Relaxed structures: MnGa4

One point defect at a time was put into MnGa4: Mn-on-Ga antisite; C interstitial. The perfect cell has 30 atoms. Its lattice was held, and the atoms relaxed.

A neutral Mn-on-Ga antisite in MnGa4 (Im-3m), 30-atom cell, spin-polarized, relaxed in PBEsol (GPAW):
30
Lattice="-5.5358 0 -5.5358 0 -5.5358 -5.5358 -5.5358 -5.5358 5.5358" pbc="T T T"
Ga -6.922 -6.922 -6.915
Ga -4.18 -4.18 -6.892
Mn -5.543 -5.543 -5.528
Ga -9.687 -9.687 -4.153
Ga -6.925 -6.925 -4.147
Ga -4.156 -6.922 -4.149
Ga -6.922 -4.156 -4.149
Ga -1.388 -4.137 -4.148
Ga -4.137 -1.388 -4.148
Ga -4.204 -4.204 -4.006
Mn -8.313 -8.313 -2.759
Mn -2.736 -2.736 -2.8
Ga -6.918 -9.687 -1.384
Ga -9.687 -6.918 -1.384
Ga -6.917 -6.917 -1.369
Ga -4.099 -6.757 -1.437
Ga -6.757 -4.099 -1.437
Mn -4.141 -4.141 -1.395
Ga -1.388 -1.388 -1.399
Ga -1.529 -4.204 -1.332
Ga -4.204 -1.529 -1.332
Mn -5.571 -5.571 0.036
Ga -4.099 -4.099 1.221
Ga -6.92 -6.92 1.384
Ga -4.166 -6.917 1.381
Ga -6.917 -4.166 1.381
Ga -1.383 -1.383 1.383
Mn -2.764 -2.764 2.764
Ga -4.125 -4.125 4.125
Mn -5.534 -5.534 5.534

A neutral C interstitial in MnGa4 (Im-3m), 30-atom cell, spin-polarized, relaxed in PBEsol (GPAW):
31
Lattice="-5.5358 0 -5.5358 0 -5.5358 -5.5358 -5.5358 -5.5358 5.5358" pbc="T T T"
Ga -6.863 -6.923 -6.891
Ga -4.093 -4.162 -6.91
Ga -6.859 -4.142 -6.929
Mn -5.484 -5.528 -5.544
Ga -4.038 -6.878 -4.194
Ga -4.087 -4.144 -4.161
Ga -1.341 -4.143 -4.174
Ga -4.077 -1.371 -4.165
Ga -9.659 -9.689 -4.134
Ga -6.758 -6.985 -4.085
Ga -9.643 -6.925 -4.147
Ga -6.861 -4.18 -4.148
Ga -6.848 -1.385 -4.15
Mn -8.312 -8.31 -2.762
C -4.823 -8.293 -2.781
Mn -8.171 -2.772 -2.764
Mn -2.71 -2.758 -2.778
Ga -6.808 -9.652 -1.418
Ga -6.803 -6.964 -1.415
Ga -9.661 -6.939 -1.383
Ga -4.066 -6.885 -1.356
Ga -9.615 -4.181 -1.356
Ga -6.867 -4.169 -1.365
Ga -4.095 -4.143 -1.393
Ga -4.089 -1.375 -1.393
Ga -1.343 -1.36 -1.392
Mn -11.022 -5.546 0.01
Mn -5.485 -5.533 -0.003
Ga -4.063 -4.182 1.348
Ga -6.875 -6.901 1.367
Ga -6.799 -4.119 1.43
